Pt3AgNi4 (P2/m)

This crystal was derived from Co3AgCu4 (P2/m; itself made from Cu by substitution) by replacing Co by Pt, then replacing Cu by Ni.

We optimised the atoms and lattice with plane-wave PBEsol in GPAW, keeping the symmetry. We then ran r2SCAN (VASP) and TASK (VASP) on the result. For comparison we relaxed it with the machine-learned potential PET-OMat-S.

Computing times, on virtual CPUs of a shared Intel Xeon server
Method | k-points | One run
PBEsol (GPAW) | 7×14×5 | 6.5 min on 8 CPUs
r2SCAN (VASP) | 7×14×5 | not given
TASK (VASP) | 7×14×5 | not given
PET-OMat-S | n/a | under 1 s on 1 CPU
PBEsol+DMFT (w2dynamics) | 14×6×6 | not given
One run is the wall time to compute the 8-atom cell from scratch, at fixed geometry with those k-points, plus any analysis of its bands, orbitals and charges, which differs between methods. DMFT's k-points and times are for primitive cells, which can have fewer atoms, and one run covers its bands and all the iterations of its loop.

TASK is a meta-GGA for band gaps, whose exchange depends strongly on the kinetic energy density, with LDA correlation. The density of states is a broadened average over interpolated bands, and can be 20% or more from the value at the Fermi level itself. The spins were started parallel, and another order may lie lower.

Property | Method and value
Formation energy (eV/atom) | PBEsol gives 0.025, PET-OMat-S gives 0.006
Spin moment per atom (μB) | PBEsol gives 0.42, r2SCAN gives 0.48, TASK gives 0.49
Volume per atom (Å³) | PBEsol gives 13.10, PET-OMat-S gives 13.60
Bulk modulus (GPa) | PET-OMat-S gives 194
Density of states at E_F (states/eV per atom) | PBEsol gives 1.27, r2SCAN gives 0.62, TASK gives 0.89

It has no band gap in PBEsol, and the states at the Fermi level are mainly Ni d and Pt d. Dynamical mean-field theory (PBEsol+DMFT in w2dynamics; U = 8.5 eV and J = 0.93 eV on Ni d) describes the paramagnet at 600 K. Such results depend on U and J. The paramagnet is a Fermi liquid. It has a mass enhancement of 2.3 and no large unscreened d moment.

At 0 K, PET-OMat-S finds no imaginary vibration in a supercell of 64 atoms. In PBEsol it is unstable against its elements.

The crystal is monoclinic (P2/m). Its primitive cell in extended XYZ format, in Å:
8
Lattice="5.3132 0 0.0003 0 2.6906 0 0.0033 0 7.3304" pbc="T T T"
Pt 1.318 0 5.329
Pt 3.999 0 2.002
Pt 0 1.345 0
Ni 4.011 0 5.33
Ni 2.658 1.345 3.665
Ni 0.002 1.345 3.665
Ni 1.306 0 2.001
Ag 2.657 1.345 0